Relaxed structures: HfPdNi2Si4

A uniaxial stress strained HfPdNi2Si4 along [001]. Positive strain is tensile. Indices refer to the conventional cell of the ordered crystal (Pm). The atoms and the rest of the lattice relaxed, so that the only stress is the imposed one.

HfPdNi2Si4 (Pm), unstable to distortion according to a learned potential, relaxed in r2SCAN (VASP) (doubtful: it relaxed to a cell whose proportions differ from the given one's by over 8%):
{"group": "Pm", "cell": {"a": 5.149, "b": 3.645, "c": 6.028, "beta": 103.53}, "sites": [["Hf", "1a", 0.5851, 0, 0.3964], ["Ni", "1a", 0.0338, 0, 0.1461], ["Ni", "1b", 0.3906, 0.5, 0.7019], ["Pd", "1b", 0.904, 0.5, 0.7839], ["Si", "1a", 0.1313, 0, 0.6194], ["Si", "1a", 0.6139, 0, 0.9188], ["Si", "1b", 0.0127, 0.5, 0.3557], ["Si", "1b", 0.3286, 0.5, 0.0778]]}

HfPdNi2Si4 (Pm), -2.4% uniaxial strain along [001], relaxed in PBEsol (VASP):
{"group": "Pm", "cell": {"a": 5.354, "b": 3.695, "c": 5.567, "beta": 101.84}, "sites": [["Hf", "1a", 0.5945, 0, 0.4132], ["Ni", "1a", 0.0509, 0, 0.1606], ["Ni", "1b", 0.4142, 0.5, 0.7119], ["Pd", "1b", 0.9299, 0.5, 0.7852], ["Si", "1a", 0.1483, 0, 0.5961], ["Si", "1a", 0.6275, 0, 0.9235], ["Si", "1b", 0.3292, 0.5, 0.1031], ["Si", "1b", 0.9055, 0.5, 0.3064]]}

HfPdNi2Si4 (Pm), -2.4% uniaxial strain along [001], relaxed in r2SCAN (VASP) (doubtful: it relaxed to a cell whose proportions differ from the given one's by over 8%):
{"group": "Pm", "cell": {"a": 5.185, "b": 3.68, "c": 5.884, "beta": 103.37}, "sites": [["Hf", "1a", 0.5882, 0, 0.3984], ["Ni", "1a", 0.0374, 0, 0.1534], ["Ni", "1b", 0.3923, 0.5, 0.701], ["Pd", "1b", 0.9074, 0.5, 0.7844], ["Si", "1a", 0.1376, 0, 0.6117], ["Si", "1a", 0.6166, 0, 0.917], ["Si", "1b", 0.3301, 0.5, 0.0819], ["Si", "1b", 0.9903, 0.5, 0.3522]]}

HfPdNi2Si4 (Pm), -1.2% uniaxial strain along [001], relaxed in PBEsol (VASP):
{"group": "Pm", "cell": {"a": 5.333, "b": 3.679, "c": 5.635, "beta": 101.98}, "sites": [["Hf", "1a", 0.5932, 0, 0.4132], ["Ni", "1a", 0.0503, 0, 0.1605], ["Ni", "1b", 0.4141, 0.5, 0.7133], ["Pd", "1b", 0.9289, 0.5, 0.7853], ["Si", "1a", 0.1477, 0, 0.5945], ["Si", "1a", 0.6282, 0, 0.924], ["Si", "1b", 0.3297, 0.5, 0.0999], ["Si", "1b", 0.908, 0.5, 0.3093]]}

HfPdNi2Si4 (Pm), -1.2% uniaxial strain along [001], relaxed in r2SCAN (VASP) (doubtful: it relaxed to a cell whose proportions differ from the given one's by over 8%):
{"group": "Pm", "cell": {"a": 5.164, "b": 3.663, "c": 5.957, "beta": 103.42}, "sites": [["Hf", "1a", 0.5864, 0, 0.3974], ["Ni", "1a", 0.0352, 0, 0.1494], ["Ni", "1b", 0.3914, 0.5, 0.7016], ["Pd", "1b", 0.9054, 0.5, 0.7837], ["Si", "1a", 0.1344, 0, 0.6159], ["Si", "1a", 0.6152, 0, 0.9179], ["Si", "1b", 0.0027, 0.5, 0.3544], ["Si", "1b", 0.3293, 0.5, 0.0797]]}

HfPdNi2Si4 (Pm), +1.2% uniaxial strain along [001], relaxed in PBEsol (VASP):
{"group": "Pm", "cell": {"a": 5.284, "b": 3.649, "c": 5.772, "beta": 102.45}, "sites": [["Hf", "1a", 0.5904, 0, 0.4115], ["Ni", "1a", 0.0486, 0, 0.1597], ["Ni", "1b", 0.4117, 0.5, 0.7138], ["Pd", "1b", 0.9247, 0.5, 0.7851], ["Si", "1a", 0.146, 0, 0.5941], ["Si", "1a", 0.6286, 0, 0.9238], ["Si", "1b", 0.3304, 0.5, 0.0928], ["Si", "1b", 0.9196, 0.5, 0.3192]]}

HfPdNi2Si4 (Pm), +1.2% uniaxial strain along [001], relaxed in r2SCAN (VASP) (doubtful: it relaxed to a cell whose proportions differ from the given one's by over 8%):
{"group": "Pm", "cell": {"a": 5.138, "b": 3.627, "c": 6.101, "beta": 103.65}, "sites": [["Hf", "1a", 0.5845, 0, 0.395], ["Ni", "1a", 0.0332, 0, 0.1438], ["Ni", "1b", 0.3899, 0.5, 0.7022], ["Pd", "1b", 0.9031, 0.5, 0.7847], ["Si", "1a", 0.1285, 0, 0.6218], ["Si", "1a", 0.6131, 0, 0.9195], ["Si", "1b", 0.0201, 0.5, 0.3568], ["Si", "1b", 0.3277, 0.5, 0.0762]]}

HfPdNi2Si4 (Pm), +2.4% uniaxial strain along [001], relaxed in PBEsol (VASP):
{"group": "Pm", "cell": {"a": 5.208, "b": 3.665, "c": 5.84, "beta": 103.19}, "sites": [["Hf", "1a", 0.5897, 0, 0.4037], ["Ni", "1a", 0.0448, 0, 0.1555], ["Ni", "1b", 0.3995, 0.5, 0.7035], ["Pd", "1b", 0.9139, 0.5, 0.7872], ["Si", "1a", 0.1404, 0, 0.6051], ["Si", "1a", 0.6235, 0, 0.9196], ["Si", "1b", 0.3316, 0.5, 0.086], ["Si", "1b", 0.9567, 0.5, 0.3394]]}

HfPdNi2Si4 (Pm), +2.4% uniaxial strain along [001], relaxed in r2SCAN (VASP) (doubtful: this method may have relaxed the cell to another structure than the given one):
{"group": "Pm", "cell": {"a": 5.127, "b": 3.611, "c": 6.173, "beta": 103.81}, "sites": [["Hf", "1a", 0.5835, 0, 0.394], ["Ni", "1a", 0.0329, 0, 0.1425], ["Ni", "1b", 0.3891, 0.5, 0.7026], ["Pd", "1b", 0.9025, 0.5, 0.786], ["Si", "1a", 0.1252, 0, 0.6225], ["Si", "1a", 0.6125, 0, 0.9202], ["Si", "1b", 0.027, 0.5, 0.3572], ["Si", "1b", 0.3272, 0.5, 0.075]]}

HfPdNi2Si4 (Pm), +2.4% uniaxial strain along [001], other dimensions held, relaxed in PBEsol (VASP):
{"group": "Pm", "cell": {"a": 5.316, "b": 3.663, "c": 5.84, "beta": 102.47}, "sites": [["Hf", "1a", 0.5891, 0, 0.4104], ["Ni", "1a", 0.047, 0, 0.1612], ["Ni", "1b", 0.4126, 0.5, 0.716], ["Pd", "1b", 0.9249, 0.5, 0.7831], ["Si", "1a", 0.1472, 0, 0.594], ["Si", "1a", 0.6304, 0, 0.9227], ["Si", "1b", 0.328, 0.5, 0.0912], ["Si", "1b", 0.9207, 0.5, 0.3215]]}

HfPdNi2Si4 (Pm), +2.4% uniaxial strain along [001], other dimensions held, relaxed in r2SCAN (VASP) (doubtful: it relaxed to a cell whose proportions differ from the given one's by over 8%):
{"group": "Pm", "cell": {"a": 5.155, "b": 3.645, "c": 6.174, "beta": 103.83}, "sites": [["Hf", "1a", 0.5842, 0, 0.3935], ["Ni", "1a", 0.033, 0, 0.1446], ["Ni", "1b", 0.389, 0.5, 0.7029], ["Pd", "1b", 0.9027, 0.5, 0.7848], ["Si", "1a", 0.1272, 0, 0.6222], ["Si", "1a", 0.6138, 0, 0.9187], ["Si", "1b", 0.0241, 0.5, 0.3578], ["Si", "1b", 0.326, 0.5, 0.0755]]}
